Monoclinic Li6La2Ag7Au from first principles

Li6La2Ag7Au was modelled from Ca3LaAg4 (R-3m) by replacing Ca by Li, then replacing 12.5% of the Ag by Au in an ordered pattern.

Method
GPAW relaxed the cell in PBEsol, with GPAW's PBE PAW data sets, plane waves to 550 eV, Gaussian smearing of 0.1 eV. A copy was also relaxed with the machine-learned potential PET-MAD-S 1.6.

Computing times, on virtual CPUs of a shared Intel Xeon server
Method | k-points | One run
PBEsol (GPAW) | 7×4×4 | 5.4 min on 8 CPUs
r2SCAN (VASP) | 7×4×4 | not given
PET-MAD-S 1.6 | n/a | under 1 s on 1 CPU
One run is the wall time to compute the 16-atom cell from scratch, at fixed geometry with those k-points, plus any analysis of its bands, orbitals and charges, which differs between methods.

The density of states is a broadened average over interpolated bands, and can be 20% or more from the value at the Fermi level itself.

Structure
The crystal is monoclinic (Pm). Its primitive cell in extended XYZ format, in Å:
16
Lattice="4.4975 0 0 0 -7.7884 -0.0052 0 2.5903 -8.6302" pbc="T T T"
Li 0 -5.16 -8.628
Li 2.249 -1.345 -8.598
Li 0 -5.19 -1.726
Li 2.249 -1.308 -1.854
Li 0 0.033 -6.805
Li 2.249 -3.929 -6.907
Au 0 -5.176 -6.074
Ag 2.249 -1.314 -6.061
Ag 0 0.006 -2.557
Ag 2.249 -3.91 -2.481
Ag 2.249 1.258 -7.714
Ag 0 -2.567 -7.58
Ag 2.249 -6.516 -1.075
Ag 0 -2.573 -0.963
La 2.249 -6.423 -4.39
La 0 -2.67 -4.306

Stability
At 0 K, PET-MAD-S 1.6 finds no imaginary vibration in a supercell of 64 atoms. Its PBEsol energy of mixing from Li3LaAg4 and Li3LaAu4 in the R-3m structure is −12 meV/atom.

Properties
Method | Formation energy (eV/atom) | Volume per atom (Å³) | Bulk modulus (GPa) | Density of states within 0.4 eV of E_F (states/eV per atom)
PBEsol | −0.235 | 18.90 | n/a | 0.43
PET-MAD-S 1.6 | −0.262 | 19.28 | 47 | n/a

It has no band gap in PBEsol.